Relaxed structures: Mg3ZnO4

In Mg3ZnO4, a fraction x of the Mg atoms was replaced by Cd. Every composition used one cell of 8 atoms with 3 of these sites, and the atoms and the lattice relaxed.

MgCd2ZnO4 (Pmmm), unstable to distortion according to a learned potential, relaxed in r2SCAN:
{"group": "Pmmm", "cell": {"a": 3.202, "b": 4.52, "c": 6.391}, "sites": [["Cd", "2t", 0.5, 0.5, 0.2493], ["Mg", "1c", 0, 0, 0.5], ["O", "1e", 0, 0.5, 0], ["O", "1g", 0, 0.5, 0.5], ["O", "2s", 0.5, 0, 0.2533], ["Zn", "1a", 0, 0, 0]]}

MgCd2ZnO4 (Pmmm), unstable to distortion according to a learned potential, relaxed in PBEsol:
{"group": "Pmmm", "cell": {"a": 3.199, "b": 4.513, "c": 6.376}, "sites": [["Cd", "2t", 0.5, 0.5, 0.2491], ["Mg", "1c", 0, 0, 0.5], ["O", "1e", 0, 0.5, 0], ["O", "1g", 0, 0.5, 0.5], ["O", "2s", 0.5, 0, 0.2523], ["Zn", "1a", 0, 0, 0]]}

Cd3ZnO4 (Pmmm), unstable to distortion according to a learned potential, relaxed in r2SCAN:
{"group": "Pmmm", "cell": {"a": 3.233, "b": 4.635, "c": 6.54}, "sites": [["Cd", "1c", 0, 0, 0.5], ["Cd", "2t", 0.5, 0.5, 0.2436], ["O", "1e", 0, 0.5, 0], ["O", "1g", 0, 0.5, 0.5], ["O", "2s", 0.5, 0, 0.226], ["Zn", "1a", 0, 0, 0]]}

Cd3ZnO4 (Pmmm), unstable to distortion according to a learned potential, relaxed in PBEsol:
{"group": "Pmmm", "cell": {"a": 3.224, "b": 4.62, "c": 6.525}, "sites": [["Cd", "1c", 0, 0, 0.5], ["Cd", "2t", 0.5, 0.5, 0.2438], ["O", "1e", 0, 0.5, 0], ["O", "1g", 0, 0.5, 0.5], ["O", "2s", 0.5, 0, 0.2256], ["Zn", "1a", 0, 0, 0]]}
